Computed properties of Ni3Pt5Si8Ge8 (I4/mmm)

This crystal was built from NiSi2 (Fm-3m) by making a 2 + 2 superlattice of Si and Ge (001) planes, then replacing 62.5% of the Ni by Pt in an ordered pattern.

Method
The geometry is from r2SCAN (our DFT code, 500 eV cutoff) under symmetry constraints. Values from PBEsol (our DFT code) and the machine-learned potential MACE-MPA-0 follow a separate relaxation.

Computing times, on virtual CPUs of a shared AMD EPYC server
Method | k-points | One run
r2SCAN (our DFT code) | 6×6×6 | 2.8 min on 2 CPUs
r2SCAN (VASP) | 6×6×6 | not given
PBEsol (our DFT code) | 6×6×6 | 94 s on 2 CPUs
r2SCAN+rVV10 (our DFT code) | 6×6×6 | 97 s on 2 CPUs
HSE06 (our DFT code) | 6×6×6 | 80 s on 16 CPUs
MACE-MPA-0 | n/a | under 1 s on 1 CPU
One run is the wall time to compute the 24-atom cell from scratch, at fixed geometry with those k-points, plus any analysis of its bands, orbitals and charges, which differs between methods.

The properties listed below are for a state with no moment on Ni. The density of states is a broadened average over interpolated bands, and can be 20% or more from the value at the Fermi level itself.

Structure
Tetragonal, I4/mmm (No. 139), with a = 5.744 Å, c = 23.302 Å
Ge 16m (0.242, 0.242, 0.0651)
Si 16m (0.252, 0.252, 0.1960)
Pt 8g (0, 1/2, 0.1386), 2b (0, 0, 1/2)
Ni 2a (0, 0, 0), 4e (0, 0, 0.2489)

Properties
Formation energy (eV/atom): r2SCAN gives −0.295, PBEsol gives −0.386, MACE-MPA-0 gives −0.333
Volume per atom (Å³): r2SCAN gives 16.02, PBEsol gives 15.93, MACE-MPA-0 gives 16.58
Bulk modulus (GPa): PBEsol gives 141, MACE-MPA-0 gives 135
Density of states within 0.4 eV of E_F (states/eV per atom): r2SCAN gives 0.32, PBEsol gives 0.36

It has no band gap in r2SCAN. It has none in HSE06 either.

Stability
At 0 K, PBEsol finds no imaginary vibration at the zone centre. Its r2SCAN energy of mixing from NiSiGe and PtSiGe in the P4/mmm structure is +14 meV/atom.